Relaxed structures: In2PBi

Films of In2PBi with (11-20) faces were cut to different thicknesses. Each has the bulk's composition, and bare surfaces. Indices refer to the conventional cell of the ordered crystal (R3m). The in-plane lattice was held at the bulk's, and all atoms relaxed.

The (11-20) surface of In2PBi (R3m), 4.4 Å film, relaxed in PBEsol (GPAW):
8
Lattice="7.7734 -0.0002 0 -2.5113 7.2293 0 0 0 15.2092" pbc="T T F"
Bi -1.029 6.19 5.942
P 4.134 2.57 6.502
In 3.757 0.185 7.278
In 6.233 3.705 7.333
In 7.489 0.09 7.876
In 2.501 3.8 7.931
P 2.878 6.185 8.708
Bi 0.227 2.576 9.268

The (11-20) surface of In2PBi (R3m), 6.6 Å film, relaxed in PBEsol (GPAW):
12
Lattice="7.7734 -0.0002 0 -2.5113 7.2293 0 0 0 17.4184" pbc="T T F"
Bi -1.276 6.433 6.039
P 3.923 2.681 6.45
In 6.203 3.691 6.839
In 3.798 0.196 7.013
Bi 0.27 2.554 8.709
In 3.023 3.55 8.709
P 2.832 6.191 8.709
In 5.353 6.884 8.709
In 3.798 0.196 10.405
In 6.203 3.691 10.58
P 3.923 2.681 10.968
Bi -1.276 6.433 11.38

The (11-20) surface of In2PBi (R3m), 8.8 Å film, relaxed in PBEsol (GPAW):
16
Lattice="7.7734 -0.0002 0 -2.5113 7.2293 0 0 0 19.6276" pbc="T T F"
Bi -1.205 6.357 5.833
P 3.932 2.688 6.582
In 6.187 3.762 7.035
In 3.676 0.207 7.161
In 5.196 7.044 8.297
In 2.924 3.621 8.725
P 2.79 6.242 8.734
Bi 0.18 2.609 8.951
Bi -1.076 6.224 10.677
In 4.18 0.007 10.903
P 4.045 2.627 10.893
In 6.451 3.43 11.331
In 2.42 3.822 12.467
In 7.443 0.148 12.593
P 2.676 6.302 13.045
Bi 0.051 2.743 13.795
